Crystal record: Zr3Ta3AlIr (R3)

This crystal was derived from Nb3Ir (Pm-3n) by replacing Nb by Zr, then replacing 50% of the Zr by Ta in an ordered pattern, then making a 1 + 1 superlattice of Ir and Al (0001) planes ({111} on the underlying cubic axes).

How was it computed?
We optimised the atoms and lattice with plane-wave r2SCAN in VASP, keeping the symmetry. We then ran the hybrid HSE06 (VASP) on the result. For comparison we relaxed it with PBEsol (VASP) and the machine-learned potential MACE-MPA-0.

Computing times, on virtual CPUs of a shared Intel Xeon server
Method | k-points | One run
r2SCAN (VASP) | 7×7×7 | not given
r2SCAN (GPAW) | 7×7×7 | 4 min on 8 CPUs
PBEsol (VASP) | 7×7×7 | not given
MS2 (GPAW) | 7×7×7 | 4.1 min on 8 CPUs
HSE03 (VASP) | 6×6×6 | not given
HSE06 (VASP) | 6×6×6 | not given
MACE-MPA-0 | n/a | under 1 s on 1 CPU
One run is the wall time to compute the 8-atom cell from scratch, at fixed geometry with those k-points, plus any analysis of its bands, orbitals and charges, which differs between methods. HSE03 (VASP) takes its exact exchange from every second k-point along each axis. HSE06 (VASP) takes its exact exchange from every second k-point along each axis.

HSE06 tends to make a metal's bands too wide and its moments too large, so a GGA is often nearer to measurement. The density of states is a broadened average over interpolated bands, and can be 20% or more from the value at the Fermi level itself.

Where are the atoms?
The crystal is trigonal, R3 (No. 146, hexagonal axes), with a = 7.492 Å, c = 9.162 Å. Its sites are Ta 9b (0.2431, 0.2454, 0.251); Zr 9b (0.4164, 0.0789, 0.081); Al 3a (0, 0, 0.005); Ir 3a (0, 0, 0.501).

What does the calculation predict?
Property | Method and value
Formation energy (eV/atom) | r2SCAN gives −0.322, PBEsol gives −0.304, MACE-MPA-0 gives −0.247
Volume per atom (Å³) | r2SCAN gives 18.56, PBEsol gives 18.11, MACE-MPA-0 gives 18.66
Bulk modulus (GPa) | MACE-MPA-0 gives 151
Density of states within 0.4 eV of E_F (states/eV per atom) | r2SCAN gives 0.70, HSE06 gives 0.45, PBEsol gives 0.71

It has no band gap in r2SCAN, and the states at the Fermi level are mainly Ta d and Zr d. It has none in HSE03 or HSE06 either.

What is known of its stability?
At 0 K, MACE-MPA-0 finds no imaginary vibration in a supercell of 64 atoms.